Relaxed structures: Fe5Al3

In Fe5Al3, every Fe atom was replaced by Mn, Co or Ni. Each began in the structure of Fe5Al3, and the atoms and the lattice relaxed within its symmetry.

Fe5Al3 (Im-3m), spin-polarized, relaxed in OFR2 (VASP):
{"group": "Im-3m", "cell": {"a": 5.628}, "sites": [["Al", "6b", 0, 0, 0.5], ["Fe", "2a", 0, 0, 0], ["Fe", "8c", 0.25, 0.25, 0.25]]}

Fe5Al3 (Im-3m), spin-polarized, relaxed in r2SCAN+rVV10 (our DFT code):
{"group": "Im-3m", "cell": {"a": 5.826}, "sites": [["Al", "6b", 0, 0, 0.5], ["Fe", "2a", 0, 0, 0], ["Fe", "8c", 0.25, 0.25, 0.25]]}

Fe5Al3 (Im-3m), spin-polarized, relaxed in HSE06 (our DFT code):
{"group": "Im-3m", "cell": {"a": 5.944}, "sites": [["Al", "6b", 0, 0, 0.5], ["Fe", "2a", 0, 0, 0], ["Fe", "8c", 0.25, 0.25, 0.25]]}

Mn5Al3 (Im-3m), spin-polarized, relaxed in PBEsol (our DFT code):
{"group": "Im-3m", "cell": {"a": 5.746}, "sites": [["Al", "6b", 0, 0, 0.5], ["Mn", "2a", 0, 0, 0], ["Mn", "8c", 0.25, 0.25, 0.25]]}

Mn5Al3 (Im-3m), spin-polarized, relaxed in r2SCAN+rVV10 (our DFT code):
{"group": "Im-3m", "cell": {"a": 6.061}, "sites": [["Al", "6b", 0, 0, 0.5], ["Mn", "2a", 0, 0, 0], ["Mn", "8c", 0.25, 0.25, 0.25]]}

Mn5Al3 (Im-3m), spin-polarized, relaxed in HSE06 (our DFT code):
{"group": "Im-3m", "cell": {"a": 6.306}, "sites": [["Al", "6b", 0, 0, 0.5], ["Mn", "2a", 0, 0, 0], ["Mn", "8c", 0.25, 0.25, 0.25]]}

Co5Al3 (Im-3m), spin-polarized, relaxed in PBEsol (our DFT code):
{"group": "Im-3m", "cell": {"a": 5.62}, "sites": [["Al", "6b", 0, 0, 0.5], ["Co", "2a", 0, 0, 0], ["Co", "8c", 0.25, 0.25, 0.25]]}

Co5Al3 (Im-3m), spin-polarized, relaxed in LDA (VASP) (doubtful):
{"group": "Im-3m", "cell": {"a": 5.551}, "sites": [["Al", "6b", 0, 0, 0.5], ["Co", "2a", 0, 0, 0], ["Co", "8c", 0.25, 0.25, 0.25]]}

Co5Al3 (Im-3m), spin-polarized, relaxed in OFR2 (VASP):
{"group": "Im-3m", "cell": {"a": 5.628}, "sites": [["Al", "6b", 0, 0, 0.5], ["Co", "2a", 0, 0, 0], ["Co", "8c", 0.25, 0.25, 0.25]]}

Co5Al3 (Im-3m), spin-polarized, relaxed in r2SCAN+rVV10 (our DFT code):
{"group": "Im-3m", "cell": {"a": 5.661}, "sites": [["Al", "6b", 0, 0, 0.5], ["Co", "2a", 0, 0, 0], ["Co", "8c", 0.25, 0.25, 0.25]]}

Co5Al3 (Im-3m), spin-polarized, relaxed in HSE06 (our DFT code):
{"group": "Im-3m", "cell": {"a": 5.759}, "sites": [["Al", "6b", 0, 0, 0.5], ["Co", "2a", 0, 0, 0], ["Co", "8c", 0.25, 0.25, 0.25]]}

Ni5Al3 (Im-3m), relaxed in r2SCAN (our DFT code):
{"group": "Im-3m", "cell": {"a": 5.662}, "sites": [["Al", "6b", 0, 0, 0.5], ["Ni", "2a", 0, 0, 0], ["Ni", "8c", 0.25, 0.25, 0.25]]}

Ni5Al3 (Im-3m), relaxed in PBEsol (our DFT code):
{"group": "Im-3m", "cell": {"a": 5.658}, "sites": [["Al", "6b", 0, 0, 0.5], ["Ni", "2a", 0, 0, 0], ["Ni", "8c", 0.25, 0.25, 0.25]]}

Ni5Al3 (Im-3m), relaxed in LDA (VASP):
{"group": "Im-3m", "cell": {"a": 5.606}, "sites": [["Al", "6b", 0, 0, 0.5], ["Ni", "2a", 0, 0, 0], ["Ni", "8c", 0.25, 0.25, 0.25]]}

Ni5Al3 (Im-3m), relaxed in r2SCAN+rVV10 (our DFT code):
{"group": "Im-3m", "cell": {"a": 5.649}, "sites": [["Al", "6b", 0, 0, 0.5], ["Ni", "2a", 0, 0, 0], ["Ni", "8c", 0.25, 0.25, 0.25]]}

Ni5Al3 (Im-3m), relaxed in HSE06 (our DFT code):
{"group": "Im-3m", "cell": {"a": 5.663}, "sites": [["Al", "6b", 0, 0, 0.5], ["Ni", "2a", 0, 0, 0], ["Ni", "8c", 0.25, 0.25, 0.25]]}
